Relaxed structures: Nb13Rh3

One point defect at a time was put into Nb13Rh3: Rh-on-Nb antisite (site 1 of 7); Nb vacancy (site 5 of 7); Nb vacancy (site 7 of 7). The perfect cell has 32 atoms. Its lattice was held, and the atoms relaxed.

Nb13Rh3 (Amm2), relaxed in r2SCAN:
{"group": "Amm2", "cell": {"a": 6.546, "b": 9.198, "c": 9.123}, "sites": [["Nb", "2a", 0, 0, 0.5061], ["Nb", "2a", 0, 0, 0.9995], ["Nb", "2b", 0.5, 0, 0.5022], ["Nb", "4c", 0.2512, 0, 0.2538], ["Nb", "4d", 0, 0.2491, 0.2529], ["Nb", "4e", 0.5, 0.2393, 0.7561], ["Nb", "8f", 0.2513, 0.2467, 0.0019], ["Rh", "2b", 0.5, 0, 0.0193], ["Rh", "4c", 0.2449, 0, 0.7465]]}

Nb13Rh3 (Amm2), relaxed in PBEsol:
{"group": "Amm2", "cell": {"a": 6.497, "b": 9.122, "c": 9.042}, "sites": [["Nb", "2a", 0, 0, 0.0003], ["Nb", "2a", 0, 0, 0.5059], ["Nb", "2b", 0.5, 0, 0.5019], ["Nb", "4c", 0.2507, 0, 0.2539], ["Nb", "4d", 0, 0.2494, 0.2533], ["Nb", "4e", 0.5, 0.2411, 0.7557], ["Nb", "8f", 0.2512, 0.2471, 0.002], ["Rh", "2b", 0.5, 0, 0.0177], ["Rh", "4c", 0.247, 0, 0.7468]]}

A neutral Rh-on-Nb antisite (site 1 of 7) in Nb13Rh3 (Amm2), 32-atom cell, relaxed in r2SCAN:
{"group": "Imm2", "cell": {"a": 9.198, "b": 13.093, "c": 9.123}, "sites": [["Nb", "2a", 0, 0, 0.4959], ["Nb", "2b", 0, 0.5, 0.4938], ["Nb", "2b", 0, 0.5, 0.9991], ["Nb", "4c", 0.2461, 0, 0.2439], ["Nb", "4c", 0.2498, 0, 0.7471], ["Nb", "4d", 0, 0.1257, 0.7494], ["Nb", "4d", 0, 0.2497, 0.4969], ["Nb", "4d", 0, 0.3749, 0.7433], ["Nb", "8e", 0.2416, 0.2501, 0.244], ["Nb", "8e", 0.2428, 0.125, 0.9994], ["Nb", "8e", 0.2478, 0.3745, 0.9986], ["Rh", "2a", 0, 0, 0.9839], ["Rh", "4d", 0, 0.1241, 0.2586], ["Rh", "4d", 0, 0.2526, 0.9817], ["Rh", "4d", 0, 0.3783, 0.2556]]}

A neutral Rh-on-Nb antisite (site 1 of 7) in Nb13Rh3 (Amm2), 32-atom cell, relaxed in PBEsol:
{"group": "Imm2", "cell": {"a": 9.122, "b": 12.994, "c": 9.042}, "sites": [["Nb", "2a", 0, 0, 0.5039], ["Nb", "2b", 0, 0.5, 0.0017], ["Nb", "2b", 0, 0.5, 0.5057], ["Nb", "4c", 0.246, 0, 0.7564], ["Nb", "4c", 0.2495, 0, 0.2528], ["Nb", "4d", 0, 0.1256, 0.2509], ["Nb", "4d", 0, 0.2498, 0.5028], ["Nb", "4d", 0, 0.3751, 0.2568], ["Nb", "8e", 0.2427, 0.2501, 0.7559], ["Nb", "8e", 0.2433, 0.1251, 0.0005], ["Nb", "8e", 0.2484, 0.3747, 0.0016], ["Rh", "2a", 0, 0, 0.0152], ["Rh", "4d", 0, 0.1246, 0.7426], ["Rh", "4d", 0, 0.2527, 0.0171], ["Rh", "4d", 0, 0.3777, 0.7447]]}

A neutral Nb vacancy (site 5 of 7) in Nb13Rh3 (Amm2), 32-atom cell, relaxed in r2SCAN:
31
Lattice="0 0 9.1225 0 -9.1981 0 6.5465 -4.599 4.5613" pbc="T T T"
Nb 0 -0.029 0.059
Nb 1.654 -4.634 2.248
Rh 1.59 -9.21 2.312
Nb 0 -6.888 2.266
Nb 0 -2.351 2.264
Rh 3.26 -4.61 4.367
Nb 4.919 -11.526 4.486
Nb 4.883 -6.866 4.525
Nb 0 -0.039 4.464
Nb 3.265 -9.197 4.554
Nb 1.609 -6.873 4.614
Nb 0 -4.605 4.645
Nb 1.654 -2.327 4.552
Nb 4.892 -9.233 6.809
Nb 1.588 -9.116 6.808
Nb 3.293 -6.791 6.789
Nb 3.27 -2.419 6.783
Nb 0 -2.248 6.821
Rh 1.633 -4.573 6.856
Rh 4.956 -4.611 6.873
Rh 3.287 -9.209 8.929
Nb 1.628 -6.927 9.047
Nb 0 -4.621 8.998
Nb 4.892 -6.926 9.113
Nb 3.282 -4.598 9.115
Nb 1.664 -2.267 9.086
Nb 4.938 -11.472 9.175
Nb 3.276 -7.018 11.344
Nb 3.253 -11.39 11.35
Rh 4.914 -9.172 11.417
Nb 4.958 -4.517 11.369

A neutral Nb vacancy (site 5 of 7) in Nb13Rh3 (Amm2), 32-atom cell, relaxed in PBEsol:
31
Lattice="0 0 9.0419 0 -9.1216 0 6.4969 -4.5608 4.521" pbc="T T T"
Nb 0 -0.025 0.047
Nb 0 -6.833 2.242
Nb 1.638 -4.592 2.225
Nb 0 -2.327 2.238
Rh 1.584 -9.134 2.288
Rh 3.235 -4.571 4.345
Nb 4.881 -11.427 4.447
Nb 0 -0.034 4.434
Nb 3.24 -9.121 4.512
Nb 4.849 -6.815 4.483
Nb 1.639 -2.302 4.511
Nb 1.595 -6.815 4.572
Nb 0 -4.567 4.587
Nb 4.859 -9.153 6.746
Nb 1.577 -9.044 6.749
Nb 3.267 -6.749 6.732
Nb 3.25 -2.384 6.728
Rh 4.913 -4.573 6.809
Rh 1.617 -4.537 6.791
Nb 0 -2.234 6.756
Rh 3.262 -9.132 8.866
Nb 0 -4.585 8.926
Nb 1.616 -6.866 8.968
Nb 4.858 -6.863 9.032
Nb 3.257 -4.56 9.033
Nb 1.648 -2.254 9.004
Nb 4.902 -11.376 9.093
Nb 3.247 -6.945 11.249
Nb 3.23 -11.31 11.253
Rh 4.879 -9.098 11.312
Nb 4.92 -4.483 11.27

A neutral Nb vacancy (site 7 of 7) in Nb13Rh3 (Amm2), 32-atom cell, relaxed in r2SCAN:
31
Lattice="0 0 9.1225 0 -9.1981 0 6.5465 -4.599 4.5613" pbc="T T T"
Nb 3.245 -11.382 2.264
Rh 1.586 -9.184 2.3
Nb 1.671 -4.584 2.273
Nb 0.039 -2.303 2.302
Rh 3.313 -4.623 4.392
Nb 4.903 -11.543 4.529
Nb 3.229 -9.232 4.532
Nb 1.627 -6.868 4.549
Nb 4.893 -6.858 4.546
Nb 0.057 -0.072 4.506
Nb 0.111 -4.515 4.575
Nb 3.189 -2.456 6.665
Nb 6.512 -11.473 6.848
Nb 1.647 -9.192 6.823
Nb 4.891 -9.2 6.819
Nb 3.282 -6.817 6.782
Nb 0.035 -2.296 6.787
Rh 1.574 -4.617 6.892
Rh 4.93 -4.587 6.88
Rh 3.28 -9.193 8.949
Nb 4.893 -11.453 9.085
Nb 1.63 -6.914 9.108
Nb 4.859 -6.934 9.109
Nb 3.287 -4.567 9.098
Nb 1.654 -2.272 9.1
Nb 0.013 -0.008 9.121
Nb 4.918 -4.599 11.348
Nb 6.519 -11.508 11.355
Rh 4.958 -9.205 11.435
Nb 3.281 -6.998 11.357
Nb 6.525 -9.178 13.653

A neutral Nb vacancy (site 7 of 7) in Nb13Rh3 (Amm2), 32-atom cell, relaxed in PBEsol:
31
Lattice="0 0 9.0419 0 -9.1216 0 6.4969 -4.5608 4.521" pbc="T T T"
Nb 3.222 -11.302 2.247
Rh 1.582 -9.1 2.273
Nb 1.652 -4.542 2.255
Nb 0.039 -2.281 2.276
Rh 3.28 -4.581 4.375
Nb 4.868 -11.439 4.49
Nb 3.21 -9.154 4.491
Nb 1.616 -6.813 4.509
Nb 4.858 -6.806 4.508
Nb 0.104 -4.481 4.531
Nb 0.054 -0.07 4.468
Nb 3.17 -2.423 6.609
Nb 3.257 -6.775 6.727
Nb 0.033 -2.28 6.724
Nb 6.466 -11.378 6.783
Nb 1.63 -9.12 6.754
Nb 4.858 -9.125 6.757
Rh 1.571 -4.583 6.831
Rh 4.89 -4.55 6.815
Rh 3.252 -9.114 8.879
Nb 4.857 -11.364 9.003
Nb 0.012 -9.128 9.032
Nb 1.618 -6.854 9.027
Nb 4.826 -6.871 9.027
Nb 3.262 -4.53 9.021
Nb 1.639 -2.257 9.017
Nb 6.471 -11.415 11.252
Rh 4.91 -9.129 11.327
Nb 3.255 -6.923 11.26
Nb 4.881 -4.561 11.251
Nb 6.477 -9.102 13.536
